Pt5Cu (P-62m)

The starting structure is a calculated one from the Alexandria database (agm003197193).

Method
Structure relaxed by r2SCAN in our DFT code. Relaxed separately: the hybrid HSE06 (our DFT code), PBEsol (our DFT code) and the machine-learned potential MACE-MPA-0.

Computing times, on virtual CPUs of a shared AMD EPYC server
Method | k-points | One run
r2SCAN (our DFT code) | 9×9×8 | 59 s on 1 CPU
r2SCAN (VASP) | 9×9×8 | not given
PBEsol (our DFT code) | 9×9×8 | 36 s on 1 CPU
MGGAC (VASP) | 9×9×8 | not given
r2SCAN+SOC (our DFT code) | 9×9×8 | 1.9 min on 1 CPU
HSE06 (our DFT code) | 7×7×7 | 52 s on 4 CPUs
HSEsol (our DFT code) | 7×7×7 | 53 s on 4 CPUs
MACE-MPA-0 | n/a | under 1 s on 1 CPU
One run is the wall time to compute the 6-atom cell from scratch, at fixed geometry with those k-points, plus any analysis of its bands, orbitals and charges, which differs between methods.

HSE06 tends to make a metal's bands too wide and its moments too large, so a GGA is often nearer to measurement. The density of states is a broadened average over interpolated bands, and can be 20% or more from the value at the Fermi level itself. The k-mesh alone can make changes of about 3% in the density of states, so its trend here is hardly resolved.

Structure
The crystal is hexagonal (P-62m). Its primitive cell in extended XYZ format, in Å:
6
Lattice="0 4.0991 2.3666 0 -4.0991 2.3666 4.5927 0 0" pbc="T T T"
Cu 0 0 0
Pt 0 -1.366 2.367
Pt 0 1.366 2.367
Pt 2.296 1.368 0.79
Pt 2.296 0 3.154
Pt 2.296 -1.368 0.79

Stability
At 0 K, PBEsol finds no imaginary vibration at the zone centre.

Properties
Property | Method and value
Formation energy (eV/atom) | r2SCAN gives 0.003, HSE06 gives −0.004, PBEsol gives 0.015, MACE-MPA-0 gives −0.001
Volume per atom (Å³) | r2SCAN gives 14.85, HSE06 gives 14.77, PBEsol gives 14.59, MACE-MPA-0 gives 15.19
Bulk modulus (GPa) | PBEsol gives 262, MACE-MPA-0 gives 209
Density of states at E_F (states/eV per atom) | r2SCAN gives 1.56, HSE06 gives 1.19, PBEsol gives 1.58
Shear modulus (GPa) | PBEsol gives 67, MACE-MPA-0 gives 47
Debye temperature from elasticity (K) | PBEsol gives 253, MACE-MPA-0 gives 215

It has no band gap in r2SCAN, and the states at the Fermi level are mainly Pt d. It has none in HSE06 or HSEsol either.